Relaxed structures: H2CuFe2As2O10

In H2CuFe2As2O10, one As atom in 4 was replaced by P, Sn or Sb. All runs used one cell of 34 atoms, in which the atoms and the lattice relaxed.

H2CuFe2As2O10 (P-1), spin-polarized, not the ground state, relaxed in r2SCAN+rVV10:
{"group": "P-1", "cell": {"a": 5.099, "b": 5.24, "c": 7.518, "alpha": 102.43, "beta": 104.71, "gamma": 102.09}, "sites": [["As", "2i", 0.3142, 0.7932, 0.689], ["Cu", "1a", 0, 0, 0], ["Fe", "2i", 0.2289, 0.5952, 0.2252], ["H", "2i", 0.2712, 0.3376, 0.8747], ["O", "2i", 0.0257, 0.7598, 0.7686], ["O", "2i", 0.1288, 0.3351, 0.9401], ["O", "2i", 0.2064, 0.799, 0.4605], ["O", "2i", 0.4342, 0.5209, 0.7066], ["O", "2i", 0.4427, 0.9147, 0.1682]]}

P substituting for As in H2CuFe2As2O10 (P-1), 1 in 4, spin-polarized, not the ground state, relaxed in r2SCAN:
34
Lattice="-3.9908 -5.1321 -0.0084 3.2458 -2.0938 7.003 -2.9789 3.0612 6.9707" pbc="T T T"
H -1.236 -1.97 0.827
O -2.194 -3.287 2.011
O 0.415 -2.016 3.22
O -2.269 -0.056 3.744
P -4.532 -2.511 4.838
As 0.564 -2.487 4.82
O -3.663 -3.764 5.033
Fe -1.975 -4.636 5.433
O -5.97 -2.839 5.362
O -1.007 -2.845 5.396
Fe -3.057 0.446 5.388
O -3.974 -1.322 5.647
O 1.153 -1.248 5.801
H -0.635 -0.126 6.11
O -1.492 -0.263 6.547
O -0.367 -5.38 6.551
Cu -6.926 -2.069 6.92
Cu -1.855 -2.098 7.002
O -3.357 1.222 7.359
O -2.244 -3.931 7.452
H -3.105 -4.078 7.881
O -4.932 -2.871 8.161
O 0.149 -2.89 8.203
Fe -1.786 0.507 8.54
Fe -0.682 -4.651 8.62
O -2.717 -1.324 8.584
O 2.397 -1.348 8.566
O -0.07 -0.245 9.013
As -4.302 -1.653 9.144
As 0.821 -1.668 9.153
O -1.382 -4.257 10.35
O -4.193 -2.129 10.744
O -1.483 -0.82 11.92
H -2.507 -2.182 13.05

P substituting for As in H2CuFe2As2O10 (P-1), 1 in 4, spin-polarized, not the ground state, relaxed in PBEsol (doubtful):
34
Lattice="-3.9956 -5.1365 -0.0405 3.311 -2.0994 6.9826 -2.9714 3.0988 6.9279" pbc="T T T"
H -1.19 -2.046 0.882
O -2.153 -3.235 1.888
O 0.482 -2.068 3.209
O -2.303 0.009 3.711
P -4.523 -2.52 4.818
As 0.601 -2.517 4.833
O -3.672 -3.791 5.058
O -5.986 -2.816 5.312
Fe -1.954 -4.655 5.41
O -1.004 -2.846 5.382
Fe -3.063 0.442 5.375
O -3.969 -1.312 5.608
O 1.181 -1.25 5.8
H -0.637 -0.056 6.012
O -0.347 -5.398 6.467
O -1.491 -0.256 6.475
Cu -6.921 -2.041 6.844
Cu -1.816 -2.084 6.961
O -3.311 1.261 7.336
O -2.176 -3.911 7.434
H -3.03 -4.133 7.896
O 0.203 -2.871 8.137
O -4.904 -2.831 8.067
Fe -0.614 -4.626 8.547
O -2.654 -1.29 8.505
O 2.491 -1.338 8.509
Fe -1.738 0.561 8.473
O 0.007 -0.181 8.898
As -4.274 -1.589 9.035
As 0.882 -1.632 9.076
O -1.27 -4.304 10.29
O -4.204 -2.041 10.658
O -1.454 -0.837 11.933
H -2.481 -2.094 12.904

P substituting for As in H2CuFe2As2O10 (P-1), 1 in 4, spin-polarized, not the ground state, relaxed in r2SCAN+rVV10:
34
Lattice="-3.9721 -5.1102 0.0066 3.1724 -2.0601 6.9461 -2.9767 3.0368 6.9517" pbc="T T T"
H -1.27 -1.942 0.811
O -2.18 -3.258 2.063
O 0.368 -1.941 3.185
O -2.245 -0.109 3.748
P -4.542 -2.498 4.818
As 0.509 -2.452 4.773
O -3.689 -3.767 4.979
O -5.982 -2.827 5.338
O -1.063 -2.81 5.342
Fe -1.999 -4.61 5.401
Fe -3.057 0.436 5.366
O -3.969 -1.334 5.655
O 1.118 -1.244 5.783
H -0.637 -0.12 6.094
O -0.393 -5.325 6.528
O -1.496 -0.248 6.533
Cu -6.907 -2.071 6.916
Cu -1.886 -2.08 6.968
O -3.384 1.203 7.324
O -2.294 -3.91 7.404
H -3.157 -4.042 7.836
O -4.937 -2.851 8.121
O 0.102 -2.854 8.136
O 2.355 -1.33 8.53
Fe -1.815 0.511 8.511
Fe -0.734 -4.606 8.578
O -2.714 -1.325 8.575
O -0.1 -0.22 9.003
As -4.299 -1.66 9.132
As 0.779 -1.653 9.111
O -1.464 -4.171 10.284
O -4.191 -2.173 10.721
O -1.555 -0.825 11.814
H -2.532 -2.167 13.002

Sn substituting for As in H2CuFe2As2O10 (P-1), 1 in 4, spin-polarized, not the ground state, relaxed in r2SCAN:
34
Lattice="-4.0298 -5.1294 -0.0188 3.3285 -2.1191 7.0994 -3.0134 3.0772 7.0415" pbc="T T T"
H -1.214 -2.101 1.016
O -2.214 -3.294 2.023
O 0.556 -2.112 3.31
O -2.386 0.047 3.814
Sn -4.605 -2.49 4.787
As 0.654 -2.583 4.914
O -3.634 -4.126 5.066
Fe -1.922 -4.73 5.452
O -0.946 -2.865 5.455
Fe -3.123 0.512 5.541
O -2.392 2.218 5.528
O 1.367 -1.413 5.889
O -3.839 -1.087 5.941
H -0.667 0.061 6.086
O -1.49 -0.189 6.58
O -0.337 -5.46 6.654
Cu -1.828 -2.054 7.023
Cu 3.223 -2.138 7.167
O -2.199 -3.899 7.432
O -3.411 1.223 7.578
H -3.035 -4.047 7.909
O -4.95 -2.853 8.221
O 0.276 -2.876 8.269
Fe -0.623 -4.615 8.6
O -2.723 -1.298 8.622
Fe -1.761 0.517 8.639
O 2.455 -1.339 8.76
O -0.044 -0.246 9.06
As -4.31 -1.628 9.203
As 0.848 -1.655 9.279
O -1.486 -4.004 10.098
O -4.148 -2.101 10.802
O -1.539 -0.985 12.135
H -2.488 -2.208 13.28

Sn substituting for As in H2CuFe2As2O10 (P-1), 1 in 4, spin-polarized, not the ground state, relaxed in r2SCAN+rVV10:
34
Lattice="-4.0103 -5.1075 -0.009 3.2602 -2.0824 7.0366 -3.0055 3.056 7.014" pbc="T T T"
H -1.23 -2.096 1.014
O -2.197 -3.259 2.051
O 0.502 -2.038 3.269
O -2.373 -0.026 3.815
Sn -4.6 -2.461 4.76
As 0.602 -2.543 4.862
O -3.657 -4.12 4.995
Fe -1.945 -4.701 5.41
O -0.998 -2.835 5.396
Fe -3.118 0.503 5.519
O -2.404 2.206 5.48
O 1.316 -1.397 5.863
O -3.833 -1.088 5.948
H -0.669 0.073 6.039
O -0.364 -5.405 6.615
O -1.484 -0.176 6.553
Cu -1.84 -2.039 6.987
Cu 3.162 -2.102 7.109
O -2.248 -3.88 7.375
O -3.424 1.205 7.537
H -3.084 -4.015 7.856
O -4.948 -2.824 8.161
O 0.218 -2.827 8.185
Fe -0.673 -4.569 8.546
O -2.709 -1.293 8.6
Fe -1.776 0.526 8.596
O 2.415 -1.318 8.723
O -0.066 -0.213 9.058
As -4.298 -1.626 9.17
As 0.805 -1.642 9.231
O -1.543 -3.908 10.018
O -4.142 -2.137 10.758
O -1.591 -0.976 12.02
H -2.503 -2.184 13.214

Sb substituting for As in H2CuFe2As2O10 (P-1), 1 in 4, spin-polarized, not the ground state, relaxed in r2SCAN:
34
Lattice="-4.0574 -5.1772 -0.0131 3.3107 -2.1135 7.0799 -3.0266 3.0927 7.0431" pbc="T T T"
H -1.21 -2.053 0.962
O -2.249 -3.343 2.011
O 0.501 -2.111 3.294
O -2.379 0.022 3.796
Sb -4.624 -2.515 4.82
As 0.594 -2.569 4.904
O -3.667 -4.11 4.974
O -1.006 -2.868 5.45
Fe -1.944 -4.755 5.452
Fe -3.135 0.51 5.509
O -2.318 2.334 5.472
O 1.287 -1.359 5.86
O -3.895 -1.22 5.956
H -0.645 -0.072 6.174
O -0.377 -5.449 6.633
O -1.493 -0.221 6.63
Cu -1.887 -2.078 7.037
Cu 3.242 -2.118 7.126
O -2.257 -3.935 7.437
O -3.402 1.237 7.543
H -3.089 -4.098 7.916
O -4.99 -2.901 8.251
O 0.24 -2.905 8.265
Fe -0.643 -4.658 8.566
O -2.766 -1.318 8.644
Fe -1.789 0.509 8.644
O 2.424 -1.319 8.71
O -0.069 -0.256 9.069
As -4.353 -1.658 9.205
As 0.831 -1.667 9.252
O -1.48 -4.055 10.144
O -4.202 -2.114 10.814
O -1.589 -0.927 12.14
H -2.55 -2.162 13.246

Sb substituting for As in H2CuFe2As2O10 (P-1), 1 in 4, spin-polarized, not the ground state, relaxed in PBEsol (doubtful):
34
Lattice="-4.0568 -5.1789 -0.0368 3.3635 -2.1236 7.0463 -3.0326 3.1311 6.9969" pbc="T T T"
H -1.175 -2.11 1.011
O -2.205 -3.294 1.909
O 0.574 -2.173 3.273
O -2.419 0.098 3.761
Sb -4.63 -2.533 4.818
As 0.624 -2.606 4.908
O -3.683 -4.152 5.018
Fe -1.929 -4.785 5.426
O -1.008 -2.871 5.428
Fe -3.143 0.511 5.478
O -2.364 2.353 5.461
O 1.325 -1.378 5.85
O -3.894 -1.203 5.928
H -0.66 -0.002 6.072
O -0.358 -5.462 6.557
O -1.508 -0.212 6.557
Cu -1.87 -2.067 6.982
Cu 3.289 -2.123 7.093
O -2.198 -3.921 7.406
O -3.374 1.283 7.526
H -3.026 -4.149 7.91
O -4.973 -2.862 8.148
O 0.29 -2.886 8.19
Fe -0.578 -4.624 8.482
O -2.713 -1.296 8.563
Fe -1.761 0.562 8.562
O 2.505 -1.312 8.65
O 0 -0.185 8.928
As -4.335 -1.599 9.093
As 0.879 -1.621 9.16
O -1.382 -4.098 10.083
O -4.228 -2.035 10.729
O -1.583 -0.95 12.145
H -2.545 -2.07 13.084

Sb substituting for As in H2CuFe2As2O10 (P-1), 1 in 4, spin-polarized, not the ground state, relaxed in r2SCAN+rVV10:
34
Lattice="-4.0374 -5.1557 -0.0011 3.2405 -2.0788 7.0233 -3.0172 3.0679 7.0202" pbc="T T T"
H -1.231 -2.042 0.952
O -2.232 -3.309 2.044
O 0.446 -2.039 3.259
O -2.358 -0.046 3.796
Sb -4.622 -2.489 4.795
O -3.684 -4.099 4.905
As 0.541 -2.533 4.858
Fe -1.969 -4.727 5.417
O -1.059 -2.841 5.4
O -2.335 2.325 5.429
Fe -3.122 0.497 5.486
O 1.234 -1.342 5.839
O -3.892 -1.224 5.964
H -0.637 -0.076 6.149
O -0.404 -5.4 6.602
O -1.485 -0.212 6.611
Cu -1.903 -2.065 7.007
Cu 3.177 -2.083 7.071
O -2.307 -3.919 7.387
O -3.414 1.216 7.505
H -3.138 -4.069 7.872
O -4.99 -2.879 8.204
O 0.186 -2.862 8.189
Fe -0.694 -4.615 8.522
O -2.753 -1.317 8.629
Fe -1.806 0.514 8.613
O 2.384 -1.301 8.676
O -0.091 -0.228 9.07
As -4.341 -1.661 9.183
As 0.789 -1.655 9.209
O -1.544 -3.962 10.074
O -4.194 -2.156 10.78
O -1.642 -0.924 12.035
H -2.564 -2.148 13.192
